HfSnSe2Te2 (P3m1)

This crystal was derived from HfPtSe2Te2 (P3m1; itself made from PtSe2 by substitution) by replacing Pt by Sn.

We optimised the atoms and lattice with plane-wave r2SCAN+rVV10 in our DFT code, keeping the symmetry. For comparison we relaxed it with rVV10 (our DFT code).

Computing times, on virtual CPUs of a shared Intel Xeon (Granite Rapids) server
Method | k-points | One run
r2SCAN+rVV10 (our DFT code) | 11×11×3 | 2.2 min on 2 CPUs
r2SCAN+rVV10 (VASP) | 11×11×3 | not given
rVV10 (our DFT code) | 11×11×3 | 1.8 min on 1 CPU
SCAN (VASP) | 11×11×3 | not given
One run is the wall time to compute the 6-atom cell from scratch, at fixed geometry with those k-points, plus any analysis of its bands, orbitals and charges, which differs between methods.

The density of states is a broadened average over interpolated bands, and can be 20% or more from the value at the Fermi level itself.

The crystal is trigonal (P3m1). Its primitive cell in POSCAR format:
HfSnSe2Te2
1.0
3.9137 0 0
-1.9568 3.3894 0
0 0 13.0632
Se Te Hf Sn
2 2 1 1
Direct
0.6667 0.3333 0.3702
0.3333 0.6667 0.1359
0.6667 0.3333 0.8781
0.3333 0.6667 0.619
0 0 0.4801
0 0 0.0166

Property | r2SCAN+rVV10 | rVV10
Formation energy (eV/atom) | −0.751 | −0.575
Volume per atom (Å³) | 28.88 | 29.71
Density of states at E_F (states/eV per atom) | 0.15 | 0.29

It has no band gap in r2SCAN+rVV10.